Relaxed structures: MnTe

Hydrostatic pressure was applied to MnTe. The atoms and the lattice relaxed at each pressure.

MnTe (P63/mmc), spin-polarized, relaxed in r2SCAN (VASP):
{"group": "P6_3/mmc", "cell": {"a": 4.135, "c": 6.612}, "sites": [["Mn", "2a", 0, 0, 0], ["Te", "2d", "1/3", "2/3", 0.75]]}

MnTe (P63/mmc), at 1 GPa, spin-polarized, relaxed in PBEsol (VASP):
{"group": "P6_3/mmc", "cell": {"a": 3.957, "c": 6.184}, "sites": [["Mn", "2a", 0, 0, 0], ["Te", "2d", "1/3", "2/3", 0.75]]}

MnTe (P63/mmc), at 2 GPa, spin-polarized, relaxed in PBEsol (VASP):
{"group": "P6_3/mmc", "cell": {"a": 3.925, "c": 6.131}, "sites": [["Mn", "2a", 0, 0, 0], ["Te", "2d", "1/3", "2/3", 0.75]]}

MnTe (P63/mmc), at 3 GPa, spin-polarized, relaxed in PBEsol (VASP):
{"group": "P6_3/mmc", "cell": {"a": 3.893, "c": 6.08}, "sites": [["Mn", "2a", 0, 0, 0], ["Te", "2d", "1/3", "2/3", 0.75]]}

MnTe (P63/mmc), at 3 GPa, spin-polarized, relaxed in r2SCAN (VASP):
{"group": "P6_3/mmc", "cell": {"a": 4.067, "c": 6.503}, "sites": [["Mn", "2a", 0, 0, 0], ["Te", "2d", "1/3", "2/3", 0.75]]}
